Relaxed structures from a DFT study of Ce on Y's site in Y2O3 (Ia-3)

They can include metastable forms and reference structures, such as a clean host or a free molecule. Learned potentials proposed many of the starting structures, and made any amorphous part.

A periodic cell (CeO96Y63, charge +1), relaxed in r2SCAN:
160
Lattice="-10.6087 -10.6087 0 -10.6087 0 -10.6087 0 -10.6087 -10.6087" pbc="T T T"
O -12.088 -11.969 -20.181
O -14.872 -14.421 -19.839
O -17.296 -16.957 -19.727
Y -13.609 -15.918 -18.564
Y -12.942 -10.604 -18.533
Y -15.922 -13.266 -18.22
Y -10.6 -7.942 -18.204
O -17.295 -14.876 -17.407
O -14.541 -11.655 -17.405
O -9.233 -9.572 -17.416
O -16.957 -19.727 -17.296
O -14.876 -17.407 -17.295
O -11.661 -12.103 -17.296
O -19.727 -17.295 -16.957
O -14.423 -14.536 -16.959
O -12.106 -9.228 -16.967
Y -13.266 -18.22 -15.922
Y -15.912 -15.912 -15.912
Y -18.564 -13.608 -15.918
Y -13.266 -12.923 -15.906
Y -10.609 -10.611 -15.909
Y -7.957 -8.305 -15.909
O -14.421 -19.839 -14.872
O -17.407 -17.295 -14.876
O -12.102 -14.536 -14.872
O -9.118 -11.988 -14.873
O -14.417 -9.23 -14.872
O -11.655 -17.405 -14.541
O -16.959 -14.422 -14.536
O -14.872 -12.102 -14.536
O -9.568 -9.116 -14.538
O -11.65 -6.795 -14.534
O -14.536 -16.959 -14.423
O -19.839 -14.872 -14.421
O -9.231 -14.872 -14.417
O -11.987 -11.653 -14.424
O -6.684 -9.567 -14.422
Y -15.918 -18.564 -13.609
Y -10.609 -13.261 -13.603
Y -18.22 -15.922 -13.266
Y -12.923 -15.906 -13.266
Y -13.603 -10.609 -13.261
Y -8.302 -10.609 -13.26
Y -3.013 -10.618 -13.275
Y -12.913 -5.308 -13.26
Y -10.604 -18.532 -12.942
Y -15.906 -13.266 -12.923
Y -5.308 -13.26 -12.913
Y -10.608 -7.957 -12.915
O -11.97 -20.181 -12.088
O -9.228 -16.967 -12.106
O -14.536 -14.872 -12.102
O -17.297 -11.661 -12.103
O -6.679 -11.649 -12.101
O -11.988 -9.564 -12.102
O -9.23 -6.345 -12.1
O -11.653 -14.424 -11.988
O -20.181 -12.087 -11.969
O -9.564 -12.102 -11.988
O -14.873 -9.118 -11.988
O -4.25 -9.111 -11.99
O -6.345 -6.8 -11.987
O -11.645 -3.801 -11.984
O -12.103 -17.296 -11.661
O -17.405 -14.541 -11.655
O -6.795 -14.534 -11.65
O -14.424 -11.987 -11.653
O -9.115 -9.23 -11.653
O -3.802 -11.984 -11.646
O -12.101 -6.679 -11.649
Y -7.942 -18.204 -10.6
Y -10.611 -15.909 -10.609
Y -13.261 -13.603 -10.609
Y -18.533 -12.942 -10.604
Y -7.958 -12.915 -10.608
Y -15.909 -10.609 -10.611
Y -10.609 -10.609 -10.609
Y -5.309 -10.608 -10.607
Y -13.26 -8.302 -10.609
Y -2.685 -8.275 -10.613
Y -7.957 -7.614 -10.609
Y -10.607 -5.309 -10.608
Y -5.304 -5.304 -10.609
Y -13.275 -3.013 -10.618
O -9.116 -14.538 -9.568
O -12.102 -11.987 -9.564
O -17.416 -9.233 -9.572
O -6.794 -9.23 -9.564
O -14.422 -6.683 -9.567
O -3.812 -6.676 -9.562
O -9.115 -3.921 -9.556
O -9.572 -17.416 -9.233
O -14.872 -14.417 -9.231
O -16.967 -12.106 -9.228
O -6.345 -12.099 -9.23
O -11.653 -9.115 -9.23
O -1.036 -9.131 -9.249
O -9.564 -6.794 -9.23
O -11.988 -14.872 -9.118
O -9.23 -11.653 -9.115
O -14.538 -9.568 -9.116
O -3.921 -9.556 -9.115
O -6.682 -6.346 -9.115
O -11.99 -4.25 -9.112
O -9.249 -1.036 -9.131
Y -10.609 -13.26 -8.302
Y -15.909 -7.957 -8.305
Y -5.311 -7.951 -8.294
Y -10.613 -2.685 -8.275
Y -8.305 -15.909 -7.957
Y -12.915 -10.608 -7.957
Y -7.614 -10.608 -7.957
Y -8.294 -5.311 -7.951
Y -2.998 -5.296 -7.951
Y -18.204 -10.6 -7.942
Y -10.609 -7.956 -7.614
Y -5.3 -2.653 -7.609
O -14.534 -11.65 -6.795
O -9.23 -9.564 -6.794
O -11.987 -6.345 -6.8
O -1.378 -6.345 -6.797
O -6.681 -4.258 -6.795
O -9.567 -14.422 -6.683
O -11.649 -12.101 -6.679
O -6.346 -9.115 -6.682
O -4.259 -6.795 -6.681
O -9.563 -3.812 -6.676
O -6.8 -11.987 -6.345
O -12.1 -9.229 -6.345
O -9.115 -6.682 -6.346
O -3.81 -3.922 -6.342
O -6.796 -1.378 -6.346
Y -13.26 -12.913 -5.308
Y -10.609 -10.607 -5.309
Y -5.304 -10.609 -5.304
Y -7.951 -8.294 -5.311
Y -2.653 -7.609 -5.3
Y -10.609 -5.304 -5.304
Y -5.305 -5.305 -5.305
Y 0 -5.304 -5.304
Y -7.951 -2.997 -5.296
Y -5.304 0 -5.304
O -9.112 -11.99 -4.25
O -6.795 -6.681 -4.258
O -1.491 -3.922 -4.261
O -9.556 -9.115 -3.921
O -6.342 -3.81 -3.922
O -4.261 -1.491 -3.922
O -11.984 -11.645 -3.801
O -6.676 -9.562 -3.812
O -3.922 -6.342 -3.81
Y -10.618 -13.275 -3.013
Y -5.296 -7.951 -2.997
Y -8.276 -10.613 -2.685
Y -7.609 -5.3 -2.653
O -3.922 -4.26 -1.491
O -6.346 -6.796 -1.378
O -9.131 -9.249 -1.036
Y -5.304 -5.304 0
Ce -0.001 -0.001 -0.001

A periodic cell (CeO96Y63, charge -1, atomic moments summing to 1.5 μB), relaxed in r2SCAN:
160
Lattice="-10.6087 -10.6087 0 -10.6087 0 -10.6087 0 -10.6087 -10.6087" pbc="T T T"
O -12.181 -12.03 -20.022
O -14.87 -14.415 -19.848
O -17.292 -16.956 -19.728
Y -13.607 -15.901 -18.585
Y -12.952 -10.592 -18.536
Y -15.912 -13.267 -18.231
Y -10.619 -7.958 -18.226
O -17.295 -14.874 -17.407
O -14.549 -11.656 -17.391
O -9.236 -9.569 -17.413
O -16.956 -19.728 -17.292
O -14.874 -17.407 -17.295
O -11.649 -12.108 -17.249
O -19.728 -17.292 -16.956
O -14.42 -14.536 -16.958
O -12.097 -9.224 -16.932
Y -13.268 -18.23 -15.912
Y -15.916 -15.916 -15.916
Y -18.584 -13.607 -15.902
Y -13.264 -12.919 -15.909
Y -10.61 -10.61 -15.913
Y -7.957 -8.303 -15.918
O -14.415 -19.848 -14.87
O -17.407 -17.295 -14.874
O -12.103 -14.531 -14.871
O -9.115 -11.99 -14.871
O -14.419 -9.231 -14.874
O -11.656 -17.391 -14.549
O -16.957 -14.42 -14.536
O -14.871 -12.103 -14.531
O -9.564 -9.114 -14.538
O -11.65 -6.799 -14.536
O -14.536 -16.958 -14.421
O -19.848 -14.87 -14.415
O -9.231 -14.874 -14.419
O -11.988 -11.651 -14.409
O -6.686 -9.57 -14.423
Y -15.901 -18.584 -13.607
Y -10.609 -13.262 -13.609
Y -18.231 -15.912 -13.268
Y -12.919 -15.908 -13.264
Y -13.609 -10.609 -13.262
Y -8.305 -10.611 -13.264
Y -12.908 -5.312 -13.257
Y -2.952 -10.677 -13.205
Y -10.592 -18.535 -12.952
Y -15.909 -13.264 -12.919
Y -5.313 -13.257 -12.908
Y -10.609 -7.962 -12.918
O -12.03 -20.022 -12.18
O -9.224 -16.932 -12.097
O -14.531 -14.871 -12.103
O -6.713 -11.652 -12.102
O -17.249 -11.649 -12.108
O -11.989 -9.575 -12.104
O -9.223 -6.367 -12.107
O -11.651 -14.409 -11.989
O -20.022 -12.18 -12.031
O -9.575 -12.104 -11.989
O -14.871 -9.115 -11.99
O -4.281 -9.13 -11.98
O -6.341 -6.804 -11.991
O -11.611 -3.914 -11.999
O -17.392 -14.549 -11.656
O -14.409 -11.988 -11.651
O -9.117 -9.236 -11.655
O -12.102 -6.713 -11.653
O -12.107 -17.249 -11.649
O -6.799 -14.535 -11.65
O -3.914 -11.999 -11.611
Y -13.204 -2.952 -10.677
Y -7.958 -18.226 -10.619
Y -10.61 -15.913 -10.611
Y -13.262 -13.608 -10.609
Y -18.536 -12.952 -10.593
Y -7.962 -12.918 -10.609
Y -15.913 -10.61 -10.61
Y -10.61 -10.61 -10.61
Y -5.326 -10.605 -10.605
Y -13.265 -8.305 -10.611
Y -2.678 -8.267 -10.625
Y -7.954 -7.617 -10.614
Y -10.605 -5.326 -10.605
Y -5.305 -5.309 -10.614
O -9.114 -14.538 -9.564
O -12.104 -11.988 -9.575
O -17.413 -9.235 -9.569
O -6.821 -9.227 -9.552
O -14.422 -6.686 -9.57
O -3.823 -6.671 -9.561
O -9.108 -3.959 -9.559
O -9.569 -17.413 -9.236
O -14.874 -14.419 -9.231
O -16.933 -12.097 -9.225
O -6.367 -12.107 -9.223
O -11.654 -9.117 -9.236
O -1.133 -9.072 -9.209
O -9.552 -6.821 -9.227
O -11.99 -14.871 -9.115
O -9.236 -11.655 -9.117
O -14.538 -9.564 -9.114
O -3.959 -9.559 -9.107
O -6.683 -6.345 -9.12
O -11.98 -4.281 -9.131
O -9.209 -1.133 -9.072
Y -10.611 -13.264 -8.305
Y -15.918 -7.957 -8.303
Y -5.314 -7.956 -8.299
Y -10.625 -2.678 -8.267
Y -8.303 -15.918 -7.957
Y -18.227 -10.619 -7.958
Y -12.918 -10.609 -7.962
Y -7.617 -10.614 -7.954
Y -8.299 -5.314 -7.957
Y -2.999 -5.305 -7.955
Y -10.614 -7.954 -7.617
Y -5.302 -2.65 -7.607
O -14.536 -11.65 -6.799
O -9.227 -9.552 -6.821
O -11.991 -6.34 -6.804
O -1.381 -6.343 -6.795
O -6.682 -4.264 -6.798
O -9.57 -14.422 -6.686
O -11.653 -12.102 -6.713
O -6.345 -9.12 -6.683
O -4.265 -6.798 -6.682
O -9.561 -3.823 -6.672
O -12.107 -9.223 -6.367
O -3.814 -3.929 -6.353
O -6.804 -11.991 -6.341
O -9.12 -6.683 -6.345
O -6.795 -1.381 -6.343
Y -13.257 -12.908 -5.313
Y -10.605 -10.605 -5.326
Y -5.309 -10.614 -5.305
Y -7.956 -8.299 -5.314
Y -2.651 -7.606 -5.302
Y -10.614 -5.305 -5.309
Y -5.301 -5.301 -5.301
Y 0 -5.289 -5.29
Y -7.955 -2.998 -5.305
Y -5.29 0 -5.29
O -9.13 -11.98 -4.282
O -6.798 -6.682 -4.265
O -1.508 -3.919 -4.26
O -9.559 -9.108 -3.959
O -11.999 -11.611 -3.914
O -6.353 -3.814 -3.929
O -4.259 -1.508 -3.919
O -6.672 -9.561 -3.823
O -3.929 -6.353 -3.814
Y -10.677 -13.204 -2.953
Y -5.305 -7.955 -2.998
Y -8.267 -10.625 -2.678
Y -7.607 -5.302 -2.651
O -3.919 -4.259 -1.508
O -6.343 -6.794 -1.381
O -9.072 -9.209 -1.132
Ce -0.068 -0.068 -0.068
Y -5.29 -5.29 0

A periodic cell (CeO96Y63, atomic moments summing to 0.9 μB), relaxed in r2SCAN:
160
Lattice="-10.6087 -10.6087 0 -10.6087 0 -10.6087 0 -10.6087 -10.6087" pbc="T T T"
O -12.153 -12.016 -20.107
O -14.875 -14.427 -19.836
O -17.29 -16.956 -19.724
Y -13.609 -15.92 -18.564
Y -12.943 -10.598 -18.54
Y -15.913 -13.263 -18.22
Y -10.616 -7.949 -18.21
O -17.291 -14.873 -17.409
O -14.542 -11.653 -17.396
O -9.234 -9.569 -17.415
O -16.956 -19.725 -17.29
O -14.873 -17.41 -17.291
O -11.655 -12.103 -17.273
O -19.725 -17.291 -16.956
O -14.418 -14.536 -16.954
O -12.102 -9.228 -16.938
Y -13.263 -18.22 -15.912
Y -15.913 -15.913 -15.912
Y -18.564 -13.609 -15.919
Y -13.261 -12.918 -15.905
Y -10.609 -10.61 -15.91
Y -7.96 -8.303 -15.914
O -14.427 -19.836 -14.875
O -17.41 -17.291 -14.873
O -12.099 -14.533 -14.869
O -9.114 -11.988 -14.871
O -14.421 -9.229 -14.869
O -11.653 -17.396 -14.542
O -16.954 -14.419 -14.535
O -14.87 -12.099 -14.532
O -9.566 -9.115 -14.535
O -11.651 -6.795 -14.532
O -14.536 -16.955 -14.418
O -19.836 -14.875 -14.426
O -9.229 -14.87 -14.42
O -11.985 -11.651 -14.413
O -6.686 -9.567 -14.422
Y -15.92 -18.564 -13.609
Y -10.607 -13.26 -13.603
Y -18.22 -15.913 -13.262
Y -12.918 -15.905 -13.261
Y -13.603 -10.607 -13.26
Y -8.301 -10.609 -13.261
Y -3.007 -10.602 -13.269
Y -12.915 -5.303 -13.258
Y -10.597 -18.54 -12.943
Y -15.905 -13.261 -12.917
Y -5.303 -13.258 -12.915
Y -10.609 -7.956 -12.917
O -12.015 -20.107 -12.154
O -9.228 -16.938 -12.102
O -14.532 -14.87 -12.099
O -17.273 -11.655 -12.102
O -6.682 -11.652 -12.103
O -11.987 -9.564 -12.101
O -9.229 -6.347 -12.104
O -11.651 -14.413 -11.985
O -20.106 -12.152 -12.015
O -9.564 -12.101 -11.987
O -14.87 -9.114 -11.988
O -4.28 -9.116 -11.99
O -6.348 -6.797 -11.988
O -11.649 -3.803 -11.983
O -12.102 -17.273 -11.655
O -17.396 -14.542 -11.652
O -6.795 -14.532 -11.651
O -14.413 -11.985 -11.651
O -9.116 -9.231 -11.654
O -12.103 -6.682 -11.652
O -3.803 -11.984 -11.649
Y -7.948 -18.209 -10.615
Y -10.61 -15.91 -10.609
Y -13.26 -13.603 -10.606
Y -18.539 -12.943 -10.597
Y -7.956 -12.917 -10.608
Y -15.91 -10.609 -10.609
Y -10.609 -10.609 -10.608
Y -5.307 -10.609 -10.608
Y -13.261 -8.301 -10.609
Y -2.678 -8.275 -10.62
Y -7.957 -7.614 -10.611
Y -10.608 -5.307 -10.608
Y -5.304 -5.305 -10.608
Y -13.269 -3.008 -10.602
O -9.115 -14.535 -9.565
O -12.101 -11.987 -9.563
O -17.415 -9.234 -9.568
O -6.804 -9.232 -9.566
O -14.423 -6.686 -9.566
O -3.821 -6.676 -9.564
O -9.115 -3.944 -9.562
O -9.569 -17.415 -9.234
O -14.87 -14.421 -9.229
O -16.938 -12.102 -9.227
O -6.347 -12.104 -9.23
O -11.654 -9.117 -9.23
O -1.112 -9.065 -9.202
O -9.566 -6.805 -9.232
O -11.988 -14.871 -9.114
O -9.231 -11.654 -9.116
O -14.535 -9.566 -9.114
O -3.945 -9.563 -9.115
O -6.685 -6.348 -9.118
O -11.99 -4.28 -9.115
O -9.202 -1.111 -9.063
Y -10.609 -13.262 -8.3
Y -15.915 -7.96 -8.302
Y -5.312 -7.956 -8.3
Y -10.62 -2.678 -8.274
Y -8.303 -15.915 -7.959
Y -12.917 -10.609 -7.956
Y -7.614 -10.611 -7.957
Y -8.3 -5.313 -7.956
Y -2.998 -5.305 -7.955
Y -18.21 -10.615 -7.948
Y -10.611 -7.957 -7.614
Y -5.298 -2.653 -7.608
O -14.532 -11.651 -6.795
O -9.232 -9.566 -6.804
O -11.988 -6.348 -6.797
O -1.381 -6.343 -6.791
O -6.682 -4.263 -6.799
O -9.566 -14.423 -6.685
O -11.652 -12.103 -6.682
O -6.348 -9.119 -6.685
O -4.263 -6.799 -6.682
O -9.564 -3.821 -6.675
O -6.797 -11.989 -6.348
O -12.104 -9.23 -6.347
O -9.119 -6.685 -6.348
O -3.808 -3.926 -6.344
O -6.791 -1.382 -6.342
Y -13.258 -12.915 -5.303
Y -10.609 -10.608 -5.307
Y -5.304 -10.609 -5.304
Y -7.956 -8.3 -5.312
Y -2.653 -7.609 -5.298
Y -10.609 -5.304 -5.304
Y -5.305 -5.305 -5.305
Y 0 -5.305 -5.304
Y -7.955 -2.998 -5.304
Y -5.304 0 -5.304
O -9.115 -11.989 -4.279
O -6.799 -6.682 -4.263
O -1.493 -3.927 -4.261
O -9.562 -9.115 -3.944
O -6.344 -3.808 -3.926
O -4.261 -1.493 -3.927
O -11.984 -11.649 -3.803
O -6.676 -9.564 -3.821
O -3.926 -6.344 -3.808
Y -10.602 -13.269 -3.007
Y -5.304 -7.955 -2.997
Y -8.274 -10.619 -2.677
Y -7.608 -5.297 -2.653
O -3.928 -4.262 -1.493
O -6.343 -6.791 -1.381
O -9.064 -9.201 -1.111
Y -5.304 -5.305 0
Ce 0.001 0 0

A periodic cell (CeO48Y31, charge +1), relaxed in HSE06:
80
Lattice="0 0 -10.6087 0 10.6087 0 10.6087 0 0" pbc="T T T"
Y 2.668 3.016 -10.604
O 3.805 1.378 -9.57
O 6.793 3.927 -9.567
O 1.489 6.69 -9.563
O 9.143 9.253 -9.588
O 9.586 1.463 -9.256
O 1.04 3.807 -9.233
O 6.344 6.797 -9.232
O 4.246 9.118 -9.231
O 6.69 1.047 -9.121
O 3.919 4.257 -9.122
O 9.227 6.364 -9.119
O 1.353 9.588 -9.148
Y 5.304 2.653 -8.305
Y 0 7.928 -8.286
Y 2.306 5.306 -7.956
Y 7.604 5.309 -7.954
Y 3.013 0.007 -7.942
Y 8.282 0.001 -7.929
Y 0.007 2.669 -7.596
Y 5.296 7.951 -7.608
O 1.377 1.041 -6.803
O 9.229 4.264 -6.8
O 3.92 6.346 -6.795
O 6.68 9.564 -6.798
O 4.256 1.488 -6.691
O 6.345 3.816 -6.691
O 1.042 6.794 -6.683
O 9.558 9.117 -6.693
O 9.116 1.38 -6.365
O 1.488 3.919 -6.354
O 6.793 6.688 -6.351
O 3.81 9.229 -6.347
Y 5.303 0 -5.308
Y 2.654 2.306 -5.305
Y 7.949 3.003 -5.314
Y 0 5.303 -5.307
Y 5.304 5.305 -5.306
Y 2.656 7.604 -5.301
Y 7.951 8.301 -5.305
Y -0.001 10.607 -5.307
O 6.796 1.378 -4.266
O 3.815 3.921 -4.264
O 9.121 6.687 -4.262
O 1.491 9.227 -4.248
O 1.047 1.489 -3.92
O 9.562 3.814 -3.93
O 4.26 6.793 -3.923
O 6.348 9.121 -3.924
O 3.927 1.043 -3.817
O 6.686 4.26 -3.818
O 1.377 6.344 -3.813
O 9.23 9.568 -3.81
Y 5.307 2.656 -3.005
Y 10.598 7.94 -3.017
Y 3.002 5.298 -2.659
Y 8.298 5.305 -2.658
Y 2.325 10.607 -2.684
Y 7.593 10.597 -2.67
Y 0 2.681 -2.329
Y 5.304 7.954 -2.31
O 9.252 1.023 -1.467
O 1.378 4.246 -1.495
O 6.686 6.349 -1.489
O 3.917 9.56 -1.492
O 6.363 1.492 -1.384
O 4.264 3.812 -1.382
O 9.567 6.8 -1.381
O 1.022 9.145 -1.358
O 9.117 3.918 -1.052
O 1.462 1.355 -1.024
O 3.813 6.681 -1.046
O 6.799 9.23 -1.042
Y 5.303 0.002 -0.004
Ce 10.607 0 -0.003
Y 7.926 2.325 -0.003
Y 5.302 5.304 -0.001
Y 10.608 5.304 -0.002
Y 7.94 7.592 -0.012
Y 2.681 8.284 0

A periodic cell (CeO48Y31, net moment 1 μB), relaxed in HSE06:
80
Lattice="0 0 -10.6087 0 10.6087 0 10.6087 0 0" pbc="T T T"
Y 7.946 7.601 -10.601
Y 2.677 8.271 -10.601
O 3.796 1.373 -9.568
O 6.779 3.929 -9.565
O 1.489 6.663 -9.562
O 9.068 9.199 -9.496
O 9.492 1.538 -9.202
O 1.042 3.796 -9.238
O 6.343 6.786 -9.225
O 4.277 9.115 -9.229
O 6.663 1.048 -9.121
O 3.921 4.258 -9.127
O 9.225 6.332 -9.117
O 1.408 9.493 -9.073
Y 5.293 2.649 -8.305
Y 10.599 7.932 -8.274
Y 2.305 5.293 -7.962
Y 7.605 5.298 -7.956
Y 8.27 0.008 -7.934
Y 3.004 10.596 -7.949
Y 10.595 2.661 -7.605
Y 5.309 7.953 -7.608
O 1.372 1.043 -6.815
O 9.222 4.266 -6.788
O 3.925 6.343 -6.801
O 6.678 9.562 -6.783
O 4.257 1.484 -6.689
O 6.342 3.811 -6.685
O 1.044 6.78 -6.682
O 9.558 9.117 -6.666
O 1.483 3.922 -6.353
O 9.114 1.381 -6.334
O 6.798 6.683 -6.347
O 3.822 9.223 -6.346
Y 5.304 0.001 -5.307
Y 2.647 2.306 -5.317
Y 7.952 3.003 -5.303
Y 0 5.304 -5.305
Y 5.304 5.305 -5.306
Y 2.653 7.605 -5.314
Y 7.958 8.303 -5.294
Y 0 10.607 -5.307
O 6.785 1.386 -4.267
O 3.81 3.925 -4.269
O 9.123 6.686 -4.262
O 1.494 9.226 -4.279
O 1.047 1.49 -3.948
O 9.56 3.827 -3.932
O 4.262 6.798 -3.928
O 6.348 9.124 -3.925
O 3.929 1.046 -3.831
O 6.682 4.264 -3.813
O 1.385 6.345 -3.824
O 9.234 9.566 -3.799
Y 5.296 2.654 -3.005
Y 0.009 7.948 -3.009
Y 7.601 0.011 -2.664
Y 3.001 5.308 -2.659
Y 8.301 5.317 -2.653
Y 2.336 10.602 -2.68
Y 0.009 2.678 -2.34
Y 5.315 7.959 -2.309
O 9.198 1.116 -1.542
O 1.38 4.278 -1.495
O 6.684 6.349 -1.487
O 3.943 9.559 -1.494
O 6.331 1.494 -1.384
O 4.264 3.823 -1.387
O 9.565 6.812 -1.376
O 1.116 9.069 -1.412
O 1.537 1.409 -1.117
O 9.116 3.945 -1.053
O 3.826 6.678 -1.05
O 6.811 9.235 -1.045
Y 5.302 0 -0.003
Ce 10.607 -0.001 -0.003
Y 7.931 2.337 -0.011
Y 2.661 3.005 -0.015
Y 5.303 5.305 -0.001
Y 10.606 5.303 -0.001

A periodic cell (CeO48Y31, charge -1, net moment 2 μB), relaxed in HSE06:
80
Lattice="0 0 -10.6087 0 10.6087 0 10.6087 0 0" pbc="T T T"
Y 5.286 0.005 -10.606
Y 0.004 5.286 -10.606
Y 2.678 8.271 -10.593
O 3.785 1.382 -9.553
O 6.782 3.936 -9.563
O 1.501 6.652 -9.554
O 9.04 9.187 -9.42
O 9.475 1.535 -9.213
O 1.057 3.786 -9.229
O 6.345 6.801 -9.234
O 4.266 9.122 -9.214
O 6.651 1.057 -9.109
O 3.926 4.264 -9.126
O 9.235 6.331 -9.13
O 1.397 9.476 -9.076
Y 5.292 2.655 -8.302
Y 10.595 7.931 -8.272
Y 2.308 5.292 -7.956
Y 7.607 5.32 -7.973
Y 2.992 10.595 -7.953
Y 8.27 0.017 -7.931
Y 10.594 2.657 -7.618
Y 5.31 7.955 -7.611
O 1.381 1.058 -6.825
O 9.224 4.275 -6.796
O 3.923 6.344 -6.795
O 6.673 9.566 -6.78
O 4.263 1.485 -6.684
O 6.343 3.816 -6.687
O 1.047 6.783 -6.675
O 9.569 9.117 -6.673
O 6.794 6.684 -6.353
O 9.121 1.397 -6.344
O 1.484 3.926 -6.347
O 3.814 9.225 -6.336
Y 0.004 0.005 -5.325
Y 5.317 -0.001 -5.29
Y 2.654 2.309 -5.319
Y 7.954 3 -5.3
Y 5.306 5.307 -5.304
Y 10.607 5.321 -5.293
Y 2.637 7.608 -5.291
Y 7.961 8.315 -5.306
O 6.8 1.376 -4.265
O 3.815 3.924 -4.267
O 9.106 6.699 -4.258
O 1.48 9.236 -4.28
O 1.056 1.502 -3.959
O 9.565 3.831 -3.937
O 4.257 6.794 -3.927
O 6.352 9.107 -3.912
O 9.22 9.612 -3.908
O 3.935 1.048 -3.828
O 6.683 4.258 -3.816
O 1.376 6.345 -3.811
Y 5.319 2.638 -3.003
Y 10.54 8.016 -2.955
Y 2.999 5.31 -2.656
Y 2.338 10.595 -2.68
Y 8.314 5.305 -2.649
Y 7.655 10.541 -2.595
Y 0.016 2.68 -2.34
Y 5.304 7.962 -2.296
O 9.186 1.191 -1.57
O 1.396 4.267 -1.488
O 6.698 6.353 -1.504
O 3.937 9.571 -1.494
O 6.33 1.481 -1.375
O 4.274 3.814 -1.386
O 9.611 6.703 -1.39
O 1.19 9.041 -1.424
O 1.534 1.398 -1.135
O 9.116 3.938 -1.04
O 3.83 6.673 -1.045
O 6.702 9.22 -0.999
Y 8.015 7.656 -0.07
Ce 10.532 10.533 -0.078
Y 7.93 2.339 -0.015
Y 2.657 2.993 -0.016
Y 5.32 5.318 -0.003

A periodic cell (CeO48Y31, charge +1), relaxed in DD-RSH-CAM:
80
Lattice="0 0 -10.6087 0 10.6087 0 10.6087 0 0" pbc="T T T"
Y 2.664 3.018 -10.596
O 3.82 1.384 -9.569
O 6.787 3.921 -9.565
O 1.483 6.695 -9.557
O 9.149 9.249 -9.589
O 9.584 1.458 -9.252
O 1.041 3.821 -9.227
O 6.349 6.788 -9.23
O 4.242 9.123 -9.226
O 1.358 9.585 -9.152
O 6.694 1.054 -9.127
O 3.917 4.257 -9.132
O 9.222 6.364 -9.127
Y 5.302 2.658 -8.304
Y 10.603 7.926 -8.291
Y 2.306 5.303 -7.953
Y 7.601 5.308 -7.953
Y 3.017 0.014 -7.946
Y 8.287 0.002 -7.93
Y 0.013 2.665 -7.593
Y 5.301 7.95 -7.606
O 1.383 1.042 -6.79
O 9.226 4.257 -6.792
O 3.917 6.352 -6.789
O 6.685 9.563 -6.79
O 4.257 1.479 -6.693
O 6.351 3.822 -6.693
O 1.045 6.788 -6.689
O 9.555 9.125 -6.698
O 9.123 1.385 -6.368
O 1.478 3.918 -6.353
O 6.784 6.69 -6.353
O 3.818 9.227 -6.354
Y 5.303 -0.001 -5.306
Y 10.607 0 -5.306
Y 2.657 2.306 -5.308
Y 7.949 3.006 -5.31
Y 5.302 5.303 -5.307
Y 10.607 5.305 -5.307
Y 2.657 7.602 -5.303
Y 7.95 8.302 -5.308
O 6.788 1.381 -4.261
O 3.821 3.918 -4.259
O 9.126 6.691 -4.26
O 1.483 9.223 -4.247
O 1.053 1.484 -3.916
O 9.562 3.82 -3.925
O 4.256 6.786 -3.921
O 6.351 9.127 -3.92
O 3.921 1.046 -3.823
O 6.689 4.257 -3.826
O 1.38 6.35 -3.822
O 9.223 9.565 -3.822
Y 5.308 2.658 -3.009
Y 10.594 7.942 -3.021
Y 3.005 5.301 -2.661
Y 8.301 5.304 -2.66
Y 2.319 10.604 -2.685
Y 7.589 10.595 -2.669
Y 0.002 2.682 -2.323
Y 5.303 7.951 -2.308
O 9.248 1.022 -1.461
O 1.384 4.243 -1.488
O 6.69 6.351 -1.484
O 3.912 9.556 -1.486
O 6.363 1.484 -1.387
O 4.256 3.819 -1.384
O 9.564 6.788 -1.387
O 1.021 9.15 -1.362
O 9.124 3.913 -1.055
O 1.458 1.359 -1.025
O 3.819 6.686 -1.048
O 6.788 9.224 -1.046
Ce -0.001 0.001 -0.002
Y 7.925 2.32 -0.007
Y -0.001 5.304 -0.003
Y 5.304 5.304 -0.003
Y 7.941 7.59 -0.016
Y 2.681 8.288 0
Y 5.304 10.607 -0.002

A periodic cell (CeO48Y31, net moment 1 μB), relaxed in DD-RSH-CAM:
80
Lattice="0 0 -10.6087 0 10.6087 0 10.6087 0 0" pbc="T T T"
Y 7.947 7.6 -10.598
Y 2.678 8.271 -10.602
O 3.801 1.376 -9.565
O 6.77 3.926 -9.562
O 1.481 6.665 -9.559
O 9.075 9.193 -9.482
O 9.48 1.533 -9.19
O 1.045 3.802 -9.234
O 6.347 6.778 -9.221
O 4.273 9.122 -9.226
O 6.664 1.052 -9.129
O 3.917 4.253 -9.136
O 9.222 6.334 -9.123
O 1.412 9.481 -9.073
Y 5.291 2.649 -8.307
Y 10.6 7.926 -8.27
Y 2.303 5.292 -7.962
Y 7.602 5.297 -7.956
Y 8.266 0.008 -7.928
Y 3.006 10.593 -7.949
Y 10.592 2.663 -7.601
Y 5.309 7.952 -7.606
O 1.375 1.047 -6.808
O 9.218 4.263 -6.779
O 3.922 6.346 -6.793
O 6.679 9.557 -6.773
O 4.253 1.475 -6.693
O 6.344 3.819 -6.689
O 1.049 6.769 -6.684
O 9.553 9.125 -6.667
O 1.475 3.918 -6.357
O 6.79 6.686 -6.35
O 9.121 1.384 -6.334
O 3.831 9.219 -6.349
Y 5.304 0.001 -5.307
Y 2.648 2.304 -5.319
Y 7.951 3.006 -5.303
Y 0 5.304 -5.305
Y 5.304 5.305 -5.306
Y 2.655 7.602 -5.315
Y 7.957 8.305 -5.293
Y 0 10.607 -5.307
O 6.777 1.39 -4.263
O 3.819 3.922 -4.265
O 9.132 6.69 -4.258
O 1.488 9.223 -4.278
O 1.051 1.483 -3.947
O 9.555 3.837 -3.931
O 4.26 6.79 -3.924
O 6.352 9.133 -3.921
O 3.927 1.05 -3.841
O 6.685 4.261 -3.82
O 1.39 6.347 -3.833
O 9.231 9.563 -3.806
Y 5.296 2.655 -3.007
Y 0.012 7.947 -3.014
Y 7.599 0.013 -2.665
Y 3.004 5.308 -2.659
Y 8.303 5.318 -2.652
Y 2.34 10.602 -2.685
Y 0.009 2.683 -2.344
Y 5.317 7.959 -2.306
O 9.194 1.128 -1.542
O 1.384 4.276 -1.488
O 6.689 6.353 -1.478
O 3.942 9.555 -1.487
O 6.334 1.487 -1.387
O 4.261 3.832 -1.391
O 9.563 6.805 -1.379
O 1.127 9.074 -1.424
O 1.53 1.415 -1.131
O 9.124 3.943 -1.056
O 3.835 6.681 -1.053
O 6.804 9.232 -1.048
Y 5.302 0 -0.003
Ce 10.606 -0.001 -0.003
Y 7.93 2.337 -0.009
Y 2.66 3.007 -0.018
Y 5.303 5.305 -0.001
Y 10.606 5.303 -0.001
